Relaxed structures: MgCdTe2

In MgCdTe2, every Te atom was replaced by S or Se. Each began in the structure of MgCdTe2, and the atoms and the lattice relaxed within its symmetry.

MgCdTe2 (Amm2), relaxed in WC (Quantum ESPRESSO):
{"group": "Amm2", "cell": {"a": 4.62, "b": 9.145, "c": 12.789}, "sites": [["Cd", "4e", 0.5, 0.2484, 0.4927], ["Mg", "2a", 0, 0, 0.0014], ["Mg", "2a", 0, 0, 0.7414], ["Te", "2b", 0.5, 0, 0.1303], ["Te", "2b", 0.5, 0, 0.6209], ["Te", "4d", 0, 0.247, 0.3642]]}

MgCdTe2 (Amm2), relaxed in r2SCAN-L (VASP):
{"group": "Amm2", "cell": {"a": 4.654, "b": 9.303, "c": 12.874}, "sites": [["Cd", "4e", 0.5, 0.2446, 0.4928], ["Mg", "2a", 0, 0, 0.0017], ["Mg", "2a", 0, 0, 0.7413], ["Te", "2b", 0.5, 0, 0.1261], ["Te", "2b", 0.5, 0, 0.6232], ["Te", "4d", 0, 0.2461, 0.8649]]}

MgCdS2 (Amm2), relaxed in HSE06 (VASP):
{"group": "Amm2", "cell": {"a": 4.321, "b": 8.726, "c": 10.93}, "sites": [["Cd", "4e", 0.5, 0.2366, 0.4869], ["Mg", "2a", 0, 0, 0.0193], ["Mg", "2a", 0, 0, 0.7324], ["S", "2b", 0.5, 0, 0.1186], ["S", "2b", 0.5, 0, 0.6207], ["S", "4d", 0, 0.2199, 0.8715]]}

MgCdS2 (Amm2), relaxed in PBEsol (VASP):
{"group": "Amm2", "cell": {"a": 4.32, "b": 8.581, "c": 10.716}, "sites": [["Cd", "4e", 0.5, 0.2394, 0.4865], ["Mg", "2a", 0, 0, 0.0213], ["Mg", "2a", 0, 0, 0.73], ["S", "2b", 0.5, 0, 0.1244], ["S", "2b", 0.5, 0, 0.6202], ["S", "4d", 0, 0.225, 0.8694]]}

MgCdS2 (Amm2), relaxed in r2SCAN (VASP):
{"group": "Amm2", "cell": {"a": 4.367, "b": 8.735, "c": 10.587}, "sites": [["Cd", "4e", 0.5, 0.2384, 0.4852], ["Mg", "2a", 0, 0, 0.0248], ["Mg", "2a", 0, 0, 0.7284], ["S", "2b", 0.5, 0, 0.1241], ["S", "2b", 0.5, 0, 0.62], ["S", "4d", 0, 0.2199, 0.8701]]}

MgCdS2 (Amm2), relaxed in r2SCAN-L (VASP):
{"group": "Amm2", "cell": {"a": 4.383, "b": 8.802, "c": 10.343}, "sites": [["Cd", "4e", 0.5, 0.2398, 0.4852], ["Mg", "2a", 0, 0, 0.027], ["Mg", "2a", 0, 0, 0.7259], ["S", "2b", 0.5, 0, 0.1274], ["S", "2b", 0.5, 0, 0.6198], ["S", "4d", 0, 0.2177, 0.8687]]}

MgCdSe2 (Amm2), relaxed in HSE06 (VASP):
{"group": "Amm2", "cell": {"a": 4.433, "b": 8.919, "c": 11.799}, "sites": [["Cd", "4e", 0.5, 0.2394, 0.4906], ["Mg", "2a", 0, 0, 0.0093], ["Mg", "2a", 0, 0, 0.737], ["Se", "2b", 0.5, 0, 0.1199], ["Se", "2b", 0.5, 0, 0.6225], ["Se", "4d", 0, 0.231, 0.8689]]}

MgCdSe2 (Amm2), relaxed in PBEsol (VASP):
{"group": "Amm2", "cell": {"a": 4.409, "b": 8.754, "c": 11.658}, "sites": [["Cd", "4e", 0.5, 0.2422, 0.4905], ["Mg", "2a", 0, 0, 0.0097], ["Mg", "2a", 0, 0, 0.7362], ["Se", "2b", 0.5, 0, 0.1255], ["Se", "2b", 0.5, 0, 0.6221], ["Se", "4d", 0, 0.2376, 0.8666]]}

MgCdSe2 (Amm2), relaxed in r2SCAN (VASP):
{"group": "Amm2", "cell": {"a": 4.448, "b": 8.883, "c": 11.651}, "sites": [["Cd", "4e", 0.5, 0.24, 0.4899], ["Mg", "2a", 0, 0, 0.0113], ["Mg", "2a", 0, 0, 0.7356], ["Se", "2b", 0.5, 0, 0.123], ["Se", "2b", 0.5, 0, 0.623], ["Se", "4d", 0, 0.2324, 0.8676]]}

MgCdSe2 (Amm2), relaxed in WC (Quantum ESPRESSO):
{"group": "Amm2", "cell": {"a": 4.414, "b": 8.768, "c": 11.666}, "sites": [["Cd", "4e", 0.5, 0.2422, 0.4905], ["Mg", "2a", 0, 0, 0.01], ["Mg", "2a", 0, 0, 0.736], ["Se", "2b", 0.5, 0, 0.1256], ["Se", "2b", 0.5, 0, 0.6219], ["Se", "4d", 0, 0.2374, 0.8667]]}

MgCdSe2 (Amm2), relaxed in r2SCAN-L (VASP):
{"group": "Amm2", "cell": {"a": 4.465, "b": 8.947, "c": 11.482}, "sites": [["Cd", "4e", 0.5, 0.2413, 0.4897], ["Mg", "2a", 0, 0, 0.0135], ["Mg", "2a", 0, 0, 0.7341], ["Se", "2b", 0.5, 0, 0.1258], ["Se", "2b", 0.5, 0, 0.6226], ["Se", "4d", 0, 0.2304, 0.8662]]}

MgCdSe2 (Amm2), held on the lattice of MgCdTe2, relaxed in HSE06 (VASP):
{"group": "Amm2", "cell": {"a": 4.656, "b": 9.319, "c": 12.992}, "sites": [["Cd", "4e", 0.5, 0.2378, 0.491], ["Mg", "2a", 0, 0, 0.0036], ["Mg", "2a", 0, 0, 0.743], ["Se", "2b", 0.5, 0, 0.0973], ["Se", "2b", 0.5, 0, 0.6216], ["Se", "4d", 0, 0.22, 0.8802]]}

MgCdSe2 (Amm2), held on the lattice of MgCdTe2, relaxed in PBEsol (VASP):
{"group": "Amm2", "cell": {"a": 4.612, "b": 9.13, "c": 12.797}, "sites": [["Cd", "4e", 0.5, 0.2391, 0.491], ["Mg", "2a", 0, 0, 0.004], ["Mg", "2a", 0, 0, 0.7416], ["Se", "2b", 0.5, 0, 0.1026], ["Se", "2b", 0.5, 0, 0.621], ["Se", "4d", 0, 0.2257, 0.8783]]}

MgCdSe2 (Amm2), held on the lattice of MgCdTe2, relaxed in r2SCAN (VASP):
{"group": "Amm2", "cell": {"a": 4.664, "b": 9.282, "c": 12.919}, "sites": [["Cd", "4e", 0.5, 0.2373, 0.4906], ["Mg", "2a", 0, 0, 0.0045], ["Mg", "2a", 0, 0, 0.7424], ["Se", "2b", 0.5, 0, 0.0985], ["Se", "2b", 0.5, 0, 0.6222], ["Se", "4d", 0, 0.2211, 0.8795]]}
